Mg2Pb4S3Se3 (Cm)

The starting structure is that of PbS (Fm-3m), with 1/3 of the Pb replaced by Mg and 1/2 of the S replaced by Se in one ordered arrangement.

Method
The geometry is from HSE06 (our DFT code, 420 eV cutoff) under symmetry constraints. Values from r2SCAN (our DFT code) and the machine-learned potential MACE-MPA-0 follow a separate relaxation.

Computing times, on virtual CPUs of a shared AMD EPYC server
Method | k-points | One run
HSE06 (our DFT code) | 4×3×4 | 1.7 min on 2 CPUs
r2SCAN (our DFT code) | 7×4×7 | 3.7 min on 1 CPU
GLLB-SC (GPAW) | 7×4×7 | not given
rMGGAC (VASP) | 7×4×7 | not given
HISS (our DFT code) | 4×3×4 | 2.5 min on 2 CPUs
G0W0@r2SCAN (VASP) | 4×2×4 | not given
MACE-MPA-0 | n/a | under 1 s on 1 CPU
One run is the wall time to compute the 12-atom cell from scratch, at fixed geometry with those k-points, plus any analysis of its bands, orbitals and charges, which differs between methods. Semilocal runs correct the energies, forces and stresses of HSE06 (our DFT code) and HISS (our DFT code) for a coarse k-mesh, and a single run's time leaves them out.

Spin-orbit coupling is left out of the properties listed below, though the crystal holds Pb. The formation energy's elemental references include the S8 molecule. The HSE06 k-mesh is coarse, which can put its gap about 0.05 eV off.

Structure
The crystal is monoclinic (Cm). Its primitive cell in extended XYZ format, in Å:
12
Lattice="0 4.106 0 -2.3731 0 6.6766 10.8795 -2.053 0.0705" pbc="T T T"
Mg -0.004 0 0.028
Mg 9.676 0 3.378
S 8.791 2.053 1.814
S 3.759 2.053 5.069
S -0.311 0 4.906
Se 7.552 0 5.161
Se 4.768 0 1.663
Se 1.01 2.053 1.617
Pb 7.399 0 0.115
Pb 6.134 2.053 3.415
Pb 1.062 2.053 6.545
Pb 2.39 0 3.434

Properties
Band gap (eV): HSE06 gives 1.00, r2SCAN gives 0.84
Formation energy (eV/atom): HSE06 gives −0.829, r2SCAN gives −0.922, MACE-MPA-0 gives −0.763
Volume per atom (Å³): HSE06 gives 24.91, r2SCAN gives 25.00, MACE-MPA-0 gives 25.51
Bulk modulus (GPa): MACE-MPA-0 gives 51

In HSE06 the gap is indirect. PBEsol in our DFT code disagrees on the band gap, giving 0.43 eV. Local-orbital rev-vdW-DF2 in the program CP2K disagrees on the band gap, giving 0.54 eV.

Stability
At 0 K, HSE06 finds no imaginary vibration at the zone centre.